Monoclinic Cs2BaMg2S4 from first principles

This crystal was derived from Cs2SrZn2S4 (C2/m) by replacing Zn by Mg, then replacing Sr by Ba.

Method
r2SCAN: meta-GGA DFT (our DFT code), gave the structure
HSE06: hybrid DFT (our DFT code), at the r2SCAN geometry
PBEsol: plane-wave DFT (our DFT code), relaxed for itself

Computing times, on virtual CPUs of a shared AMD EPYC server
Method | k-points | One run
r2SCAN (our DFT code) | 6×3×6 | 59 s on 1 CPU
PBEsol (our DFT code) | 6×3×6 | 44 s on 1 CPU
r2SCAN+D3(BJ)-ATM (our DFT code) | 6×3×6 | 76 s on 1 CPU
TASK (VASP) | 6×3×6 | not given
HSE06 (our DFT code) | 3×2×3 | 52 s on 1 CPU
DD-RSH-CAM (VASP) | 3×2×3 | not given
One run is the wall time to compute the 9-atom cell from scratch, at fixed geometry with those k-points, plus any analysis of its bands, orbitals and charges, which differs between methods. One run of DD-RSH-CAM (VASP) leaves out the run for its permittivity.

The formation energy's elemental references include the S8 molecule.

Properties
Property | r2SCAN | HSE06 | PBEsol
Band gap (eV) | 3.04 | 3.49 | 2.50
Formation energy (eV/atom) | −1.763 | n/a | −1.536
Volume per atom (Å³) | 31.78 | n/a | 30.56
Mean static permittivity | 8.4 | n/a | 9.3
Bulk modulus (GPa) | n/a | n/a | 22
Harmonic-mean electron mass (m_e) | 0.350 | n/a | 0.315

In r2SCAN the valence edge is mainly S p. TASK in the program VASP disagrees on the harmonic-mean electron mass, giving 0.592 m_e. The hybrid DD-RSH-CAM in the program VASP disagrees on the band gap, giving 4.60 eV.

Stability
At 0 K, r2SCAN finds no imaginary vibration at the zone centre.

Structure
data_Cs2BaMg2S4
_symmetry_space_group_name_H-M 'C2/m'
_symmetry_Int_Tables_number 12
_cell_length_a 16.932
_cell_length_b 4.322
_cell_length_c 8.395
_cell_angle_alpha 90
_cell_angle_beta 111.39
_cell_angle_gamma 90
loop_
_atom_site_label
_atom_site_fract_x
_atom_site_fract_y
_atom_site_fract_z
S1 0.2081 0 0.1428
S2 0.466 0 0.2328
Mg1 0.3242 0 0.028
Ba1 0 0 0
Cs1 0.1232 0 0.5385